Relaxed structures: Pb4SeTe3

One point defect at a time was put into Pb4SeTe3: Se vacancy; Pb vacancy (site 1 of 4); Pb interstitial. The perfect cell has 32 atoms. Its lattice was held, and the atoms relaxed.

Pb4SeTe3 (Pm), relaxed in r2SCAN:
{"group": "Pm", "cell": {"a": 7.744, "b": 4.471, "c": 8.042, "beta": 90.0}, "sites": [["Pb", "1a", 0.2344, 0, 0.4821], ["Pb", "1a", 0.2489, 0, 0.9922], ["Pb", "1b", 0.752, 0.5, 0.9867], ["Pb", "1b", 0.7647, 0.5, 0.4709], ["Se", "1a", 0.9188, 0, 0.2789], ["Te", "1a", 0.583, 0, 0.7722], ["Te", "1b", 0.0832, 0.5, 0.7583], ["Te", "1b", 0.415, 0.5, 0.2587]]}

A neutral Se vacancy in Pb4SeTe3 (Pm), 32-atom cell, relaxed in r2SCAN:
31
Lattice="-7.744 0 -8.042 7.7433 0 -8.0415 7.7436 -8.9423 0.0003" pbc="T T T"
Te 4.552 -6.697 -14.088
Pb 9.443 -6.853 -12.257
Pb 1.7 -2.089 -12.258
Pb 5.913 -4.433 -12.181
Pb -1.417 0 -12.21
Te 7.113 -6.724 -10.106
Te -0.631 -2.218 -10.106
Te 7.09 -2.254 -10.017
Te 3.197 0 -9.886
Te 3.204 -4.509 -9.823
Te -4.549 0 -9.824
Pb 1.909 -6.708 -8.115
Pb 9.651 -6.695 -8.126
Pb 1.907 -2.247 -8.126
Pb -1.965 0 -8.093
Pb 5.752 0 -8.139
Pb -1.975 -4.474 -8.021
Pb 5.768 -4.468 -8.02
Te 4.531 -6.757 -6.008
Te -3.213 -2.185 -6.008
Te 4.552 -2.246 -6.046
Se 0.684 0 -5.791
Se 0.618 -4.484 -5.729
Se 8.362 -4.459 -5.728
Pb 9.599 -6.689 -4.231
Pb 1.856 -2.253 -4.232
Pb -1.746 0 -4.179
Pb 5.913 -4.509 -4.139
Te 7.09 -6.689 -1.975
Te 3.204 -4.434 -1.782
Pb 1.909 -2.235 -0.073

A neutral Se vacancy in Pb4SeTe3 (Pm), 32-atom cell, relaxed in PBEsol:
31
Lattice="-7.635 0 -7.7683 7.6382 0 -7.7714 7.6366 -8.8325 -0.0016" pbc="T T T"
Te 4.466 -6.623 -13.586
Pb 9.365 -6.772 -11.82
Pb 1.729 -2.061 -11.819
Pb -1.557 0 -11.797
Pb 5.816 -4.382 -11.726
Te 7.003 -6.632 -9.743
Te -0.634 -2.201 -9.742
Te 6.997 -2.222 -9.664
Te 3.154 -4.412 -9.629
Te -4.439 0 -9.613
Te 3.17 0 -9.638
Pb 1.921 -6.617 -7.811
Pb 9.488 -6.614 -7.762
Pb 1.851 -2.218 -7.761
Pb -1.86 0 -7.768
Pb 5.721 0 -7.775
Pb -1.894 -4.398 -7.728
Pb 5.742 -4.435 -7.729
Te 4.447 -6.67 -5.793
Te -3.189 -2.162 -5.791
Te 4.465 -2.209 -5.816
Se 0.624 -4.418 -5.693
Se 8.26 -4.414 -5.694
Se 0.652 0 -5.725
Pb 9.456 -6.6 -4.024
Pb 5.814 -4.451 -3.956
Pb 1.819 -2.233 -4.023
Pb -1.756 0 -3.962
Te 6.995 -6.61 -1.895
Te 3.152 -4.42 -1.859
Pb 1.92 -2.216 -0.041

A neutral Pb vacancy (site 1 of 4) in Pb4SeTe3 (Pm), 32-atom cell, relaxed in r2SCAN (doubtful: the cells may differ in a second way, such as a distortion that only some of them made, so their differences needn't come from the stated change):
31
Lattice="-7.744 0 -8.042 7.7433 0 -8.0415 7.7436 -8.9423 0.0003" pbc="T T T"
Pb 1.817 -2.234 -15.851
Se 0.617 0 -14.328
Te 4.533 -6.709 -14.154
Pb 1.943 -6.783 -11.961
Pb 5.774 -4.451 -12.01
Pb 9.709 -6.689 -11.914
Pb 1.965 -2.253 -11.914
Pb -1.914 0 -11.82
Te 3.245 -4.46 -10.171
Te -4.52 0 -10.18
Te 3.248 0 -10.214
Te 7.113 -6.683 -10.098
Te -0.631 -2.259 -10.098
Te 7.101 -2.206 -10.148
Pb 5.916 0 -7.953
Pb 5.919 -4.513 -7.93
Pb -1.824 -4.429 -7.93
Pb 9.482 -6.804 -7.782
Pb 1.817 -6.708 -7.81
Pb 1.738 -2.138 -7.783
Se 0.609 -4.456 -6.289
Se 8.353 -4.486 -6.288
Te 4.516 -6.653 -6.077
Te -3.228 -2.289 -6.078
Te 4.533 -2.233 -6.112
Se 0.744 0 -5.978
Pb -1.84 0 -4.402
Pb 5.775 -4.491 -3.968
Pb 1.943 -2.159 -3.92
Te 7.101 -6.736 -2.106
Te 3.245 -4.482 -2.129

A neutral Pb vacancy (site 1 of 4) in Pb4SeTe3 (Pm), 32-atom cell, relaxed in PBEsol:
31
Lattice="-7.635 0 -7.7683 7.6382 0 -7.7714 7.6366 -8.8325 -0.0016" pbc="T T T"
Pb 1.817 -2.19 -15.411
Te 4.468 -6.632 -13.6
Se 0.634 0 -13.649
Pb 9.511 -6.587 -11.66
Pb 5.779 -4.413 -11.686
Pb 1.874 -2.245 -11.659
Pb -1.884 0 -11.513
Te -4.475 0 -9.776
Te 7 -6.618 -9.708
Te 3.183 -4.395 -9.701
Te -0.637 -2.214 -9.706
Te 6.987 -2.174 -9.743
Te 3.173 0 -9.732
Pb 9.431 -6.672 -7.687
Pb -1.82 -4.386 -7.73
Pb 5.816 -4.447 -7.731
Pb 1.794 -2.16 -7.686
Pb 5.811 0 -7.719
Pb 1.816 -6.642 -7.642
Te 4.455 -6.586 -5.859
Se 0.601 -4.447 -5.907
Se 8.238 -4.385 -5.908
Te -3.182 -2.247 -5.858
Te 4.466 -2.2 -5.83
Se 0.755 0 -5.729
Pb -1.774 0 -4.236
Pb 9.52 -6.704 -3.895
Pb 5.778 -4.419 -3.916
Pb 1.883 -2.128 -3.894
Te 6.986 -6.659 -1.974
Te 3.181 -4.437 -1.931

A neutral Pb interstitial in Pb4SeTe3 (Pm), 32-atom cell, relaxed in r2SCAN:
33
Lattice="-7.744 0 -8.042 7.7433 0 -8.0415 7.7436 -8.9423 0.0003" pbc="T T T"
Pb 1.899 -2.189 -15.982
Se 0.759 -0.034 -14.288
Te 4.61 -6.702 -13.891
Pb 5.974 -4.475 -12.123
Pb 1.903 -2.376 -12.11
Pb -1.884 -0.034 -12.008
Te 3.071 -0.034 -10.504
Te 3.307 -4.573 -10.317
Te -4.546 -0.034 -10.323
Te 7.107 -6.672 -10.021
Te -0.637 -2.339 -10.021
Te 7.109 -2.211 -10.015
Pb 9.521 -6.082 -8.18
Pb 1.777 -2.928 -8.18
Pb -1.902 -4.574 -8.005
Pb 5.841 -4.436 -8.004
Pb 1.899 -6.822 -7.941
Pb 6.178 -0.034 -7.946
Pb -1.763 -0.034 -7.842
Pb 2.824 -0.034 -7.439
Se 0.524 -4.681 -6.253
Se 8.267 -4.329 -6.253
Te 4.535 -6.725 -6.082
Te -3.208 -2.285 -6.082
Se 0.403 -0.034 -5.855
Te 4.61 -2.309 -5.849
Pb 9.561 -6.778 -4.088
Pb 1.903 -6.634 -4.068
Pb 5.974 -4.536 -4.081
Pb 1.817 -2.233 -4.088
Pb -1.953 -0.034 -3.967
Te 3.308 -4.438 -2.275
Te 7.109 -6.799 -1.973

A neutral Pb interstitial in Pb4SeTe3 (Pm), 32-atom cell, relaxed in PBEsol:
33
Lattice="-7.635 0 -7.7683 7.6382 0 -7.7714 7.6366 -8.8325 -0.0016" pbc="T T T"
Se 0.766 -0.034 -13.632
Te 4.528 -6.514 -13.421
Pb 1.857 -2.305 -11.778
Pb 5.93 -4.343 -11.708
Pb -1.78 -0.034 -11.689
Te 3.015 -0.034 -10.004
Te 3.256 -4.563 -9.895
Te -4.466 -0.034 -9.912
Te 6.99 -6.614 -9.736
Te -0.647 -2.286 -9.734
Te 7.012 -2.173 -9.651
Pb 9.399 -6.088 -7.922
Pb 1.762 -2.812 -7.92
Pb 1.947 -6.753 -7.785
Pb -1.883 -4.48 -7.763
Pb 5.754 -4.42 -7.765
Pb -5.69 -2.147 -7.783
Pb -1.851 -0.034 -7.727
Pb 6.103 -0.034 -7.638
Pb 2.907 -0.034 -6.975
Se 0.58 -4.558 -5.963
Se 8.216 -4.342 -5.964
Te 4.473 -6.66 -5.863
Te -3.163 -2.24 -5.862
Te 4.526 -2.386 -5.651
Se 0.348 -0.034 -5.677
Pb 9.34 -6.642 -4.052
Pb 1.704 -2.258 -4.051
Pb 1.856 -6.595 -4.008
Pb 5.929 -4.557 -3.938
Pb -1.985 -0.034 -3.839
Te 3.254 -4.337 -2.126
Te 7.011 -6.727 -1.881
